Monoclinic Ta2Nb2AsN3 from first principles

Ta2Nb2AsN3 was derived from Ta2Nb2AsP3 (C2; itself made from NbP by substitution) by replacing P by N.

We optimised the atoms and lattice with plane-wave LDA in VASP, keeping the symmetry. For comparison we relaxed it with the machine-learned potential PET-OMAD-S.

Computing times, on virtual CPUs of a shared server
Method | k-points | One run
LDA (VASP) | 6×6×5 | 2.2 min on 1 CPU
PET-OMAD-S | n/a | under 1 s on 1 CPU
One run is the wall time to compute the 8-atom cell from scratch, at fixed geometry with those k-points, plus any analysis of its bands, orbitals and charges, which differs between methods.

Formation energy (eV/atom): LDA gives −0.939, PET-OMAD-S gives −0.776
Volume per atom (Å³): LDA gives 12.23, PET-OMAD-S gives 12.51
Bulk modulus (GPa): PET-OMAD-S gives 246

It has no band gap in LDA.

At 0 K, PET-OMAD-S finds no imaginary vibration in a supercell of 64 atoms.

The crystal is monoclinic (C2). Its primitive cell in POSCAR format:
Ta2Nb2AsN3
1.0
2.126 5.3924 0.0437
2.126 -5.3924 0.0437
-0.0873 0 -4.2695
N As Nb Ta
3 1 2 2
Direct
0.0809 0.4112 0.2523
0.5888 0.9191 0.7477
0.069 0.931 0.5
0.5947 0.4053 0
0.4937 0.9749 0.2665
0.0251 0.5063 0.7335
0.9879 0.0121 0
0.4905 0.5095 0.5

Ta has 2 As at 2.41 to 2.42 and 4 N at 2.21 to 2.31 Å; Nb has 1 As at 2.41 and 5 N at 2.21 to 2.51 Å.